Relaxed structures: Cd2AsP3

One point defect at a time was put into Cd2AsP3: Cd vacancy; As-on-Cd antisite; Cu interstitial. The perfect cell has 24 atoms. Its lattice was held, and the atoms relaxed.

A neutral Cd vacancy in Cd2AsP3 (C2), 24-atom cell, relaxed in PBEsol:
23
Lattice="-0.0182 -7.5924 4.4853 -0.0182 7.5924 4.4853 -7.8473 0 -4.4548" pbc="T T T"
P -5.904 0.501 -2.769
P -7.249 1.843 -1.681
As -5.911 -4.215 -0.518
As -5.855 3.344 -0.544
Cd -7.77 -0.078 0.027
P -3.387 -1.944 0.547
P -4.463 1.88 0.608
As -2.017 -0.429 1.643
P -5.866 0.585 1.678
Cd -3.769 -3.912 2.235
Cd -3.914 3.801 2.241
P -0.603 -1.918 2.821
P -7.281 1.889 2.781
Cd -4.048 -0.049 3.394
P -1.968 -3.231 3.946
P -2.008 4.38 3.933
Cd -7.801 -0.004 4.484
P -3.348 -1.889 5.041
P -4.574 1.825 5.125
Cd -0.091 3.768 5.611
Cd -0.117 -3.837 5.651
As -2.01 -0.374 6.192
P -0.643 -1.887 7.316

A neutral As-on-Cd antisite in Cd2AsP3 (C2), 24-atom cell, relaxed in PBEsol:
24
Lattice="-0.0182 -7.5924 4.4853 -0.0182 7.5924 4.4853 -7.8473 0 -4.4548" pbc="T T T"
P -5.879 0.668 -2.883
P -7.288 1.866 -1.694
As -4.545 -0.239 -0.989
As -5.863 -4.138 -0.559
As -5.865 3.318 -0.578
Cd -7.591 -0.218 0.026
P -4.546 1.742 0.536
P -3.291 -1.926 0.635
As -1.923 -0.405 1.711
P -5.923 0.547 1.79
Cd -3.872 3.803 2.196
Cd -3.774 -3.871 2.268
P -0.565 -1.936 2.825
P -7.272 1.94 2.808
Cd -3.984 -0.017 3.413
P -1.987 4.37 3.929
P -1.936 -3.242 3.953
Cd -7.807 0.002 4.464
P -3.332 -1.908 5.013
P -4.491 1.947 5.044
Cd -0.103 3.745 5.576
Cd -0.102 -3.815 5.664
As -2.034 -0.366 6.204
P -0.65 -1.869 7.325

A neutral Cu interstitial in Cd2AsP3 (C2), 24-atom cell, relaxed in PBEsol:
25
Lattice="-0.0182 -7.5924 4.4853 -0.0182 7.5924 4.4853 -7.8473 0 -4.4548" pbc="T T T"
P -6.077 0.557 -2.787
P -7.478 1.769 -1.576
Cd -4.038 0.086 -1.212
As -6.111 -4.239 -0.634
As -6.134 3.425 -0.61
P -3.475 -1.81 0.496
P -4.73 1.939 0.522
Cd -6.405 -1.981 0.96
P -6.211 0.656 1.549
As -2.145 -0.309 1.715
Cd -3.995 -3.813 2.188
Cd -4.053 3.826 2.178
P -7.602 1.91 2.719
P -0.732 -1.729 2.936
Cd -4.322 0.016 3.315
P -2.163 -3.126 3.886
P -2.146 4.405 3.881
Cu -0.073 0.025 4.379
Cd -0.094 7.556 4.438
P -3.541 -1.814 5
P -4.772 1.906 5.065
Cd -0.26 3.966 5.647
Cd -0.642 -4.211 5.652
As -2.036 -0.315 5.998
P -0.79 -1.858 7.237
